Computed properties of MgVI4 (P2/m)

The starting structure is a calculated one from the Alexandria database (agm005743918).

Method
We optimised the atoms and lattice with plane-wave r2SCAN+D3(BJ) in VASP, keeping the symmetry. We then ran the hybrid HSE06+D3(BJ) (VASP) on the result. For comparison we relaxed it with rev-vdW-DF2 (VASP).

Computing times, on virtual CPUs of a shared Intel Xeon server
Method | k-points | One run
r2SCAN+D3(BJ) (VASP) | 4×6×4 | not given
r2SCAN+D3(BJ) (GPAW) | 4×6×4 | 4.5 min on 8 CPUs
rev-vdW-DF2 (VASP) | 4×6×4 | not given
r2SCAN+rVV10 (VASP) | 4×6×4 | not given
r2SCAN+D3(BJ)+SOC (VASP) | 4×6×4 | not given
HSE06+D3(BJ) (VASP) | 2×3×2 | not given
DSH (VASP) | 2×3×2 | not given
PBEsol+DMFT (w2dynamics) | 8×6×6 | not given
One run is the wall time to compute the 6-atom cell from scratch, at fixed geometry with those k-points, plus any analysis of its bands, orbitals and charges, which differs between methods. One run of DSH (VASP) leaves out the run for its permittivity. DMFT's k-points and times are for primitive cells, which can have fewer atoms, and one run covers its bands and all the iterations of its loop.

Spin-orbit coupling is left out of the properties listed below, though the crystal holds I. The formation energy's elemental references include the I2 molecule. Bulk MgVI4 was computed with parallel spins. At its relaxed geometry under rev-vdW-DF2, one antiparallel start ends within 15 meV per magnetic atom, so the true order is left open.

Structure
The crystal is monoclinic (P2/m). Its primitive cell in POSCAR format:
MgVI4
1.0
7.1064 0 0.0568
0 4.1163 0
-0.0559 0 6.8079
Mg V I
1 1 4
Direct
0 0 0
0.5 0.5 0
0.3383 0 0.763
0.6617 0 0.237
0.1717 0.5 0.2426
0.8283 0.5 0.7574

Properties
Band gap (eV): r2SCAN+D3(BJ) gives 2.00, HSE06+D3(BJ) gives 3.63, rev-vdW-DF2 gives 1.03
Formation energy (eV/atom): r2SCAN+D3(BJ) gives −1.270, rev-vdW-DF2 gives −1.064
Spin moment per atom (μB): r2SCAN+D3(BJ) gives 0.50, HSE06+D3(BJ) gives 0.50, rev-vdW-DF2 gives 0.50
Volume per atom (Å³): r2SCAN+D3(BJ) gives 33.19, rev-vdW-DF2 gives 32.73

In r2SCAN+D3(BJ) the valence edge is mainly V d; the conduction edge is mainly V d. The hybrid DSH in the program VASP disagrees on the band gap, giving 5.04 eV. BEEF-vdW in the program VASP disagrees on the volume per atom, giving 36.61 Å³. Dynamical mean-field theory (PBEsol+DMFT in w2dynamics; U = 5.8 eV and J = 0.64 eV on V d; a static U of 3 eV on I p) describes the paramagnet at 600 K. Such results depend on U and J, and a gap is typically 0.6 eV off. The paramagnet is an insulator, whose states are 86% V d just below the gap and 81% just above. It has a gap of about 2.6 eV and unscreened d moments of up to 3.0 μB.

Stability
At 0 K, the machine-learned potential PET-OMat-S+D3(BJ) finds no imaginary vibration in a supercell of 24 atoms.